Trigonal Hf3V2O10 from first principles

This crystal was derived from Hf3Ti2O10 (R-3m; itself made from HfO2 by substitution) by replacing Ti by V.

Method
We optimised the atoms and lattice with plane-wave r2SCAN in VASP, keeping the symmetry. For comparison we relaxed it with the machine-learned potential PET-OMat-S.

Computing times, on virtual CPUs of a shared Intel Xeon server
Method | k-points | One run
r2SCAN (VASP) | 10×10×10 | not given
PET-OMat-S | n/a | under 1 s on 1 CPU
PBEsol+DMFT (w2dynamics) | 12×12×12 | 22 min on 8 CPUs
One run is the wall time to compute the 15-atom cell from scratch, at fixed geometry with those k-points, plus any analysis of its bands, orbitals and charges, which differs between methods. DMFT's k-points and times are for primitive cells, which can have fewer atoms, and one run covers its bands and all the iterations of its loop.

A machine-learned potential finds that this structure, once disturbed, distorts and gains at least 17 meV per atom. r2SCAN tends to overstate a metal's moments. r2SCAN often misses the gap of magnetic compounds like this one. The density of states is a broadened average over interpolated bands, and can be 20% or more from the value at the Fermi level itself. The spins were started parallel, and another order may lie lower.

Properties
Formation energy (eV/atom): r2SCAN gives −3.201
Spin moment per atom (μB): r2SCAN gives 0.13
Volume per atom (Å³): r2SCAN gives 9.90, PET-OMat-S gives 10.26
Bulk modulus (GPa): PET-OMat-S gives 247
Density of states within 0.4 eV of E_F (states/eV per atom): r2SCAN gives 0.30

It has no band gap in r2SCAN, and the states at the Fermi level are mainly V d. Dynamical mean-field theory (PBEsol+DMFT in w2dynamics; U = 5.8 eV and J = 0.64 eV on V d; a static U of 8 eV on O p) describes the paramagnet at 600 K. Such results depend on U and J, and a gap is typically 0.6 eV off. The paramagnet is an insulator, whose states are 88% V d just below the gap and 91% just above. It has a gap of about 0.6 eV and unscreened d moments of up to 1.0 μB.

Stability
At 0 K, PET-OMat-S finds it unstable, with imaginary vibration in a supercell of 60 atoms (down to 178i cm⁻¹).

Structure
data_Hf3V2O10
_symmetry_space_group_name_H-M 'R-3m'
_symmetry_Int_Tables_number 166
_cell_length_a 3.492
_cell_length_b 3.492
_cell_length_c 42.193
_cell_angle_alpha 90
_cell_angle_beta 90
_cell_angle_gamma 120
loop_
_atom_site_label
_atom_site_fract_x
_atom_site_fract_y
_atom_site_fract_z
O1 0 0 0.4468
O2 0 0 0.2536
O3 0 0 0.1492
O4 0 0 0.351
O5 0 0 0.0518
V1 0 0 0.3991
Hf1 0 0 0.2022
Hf2 0 0 0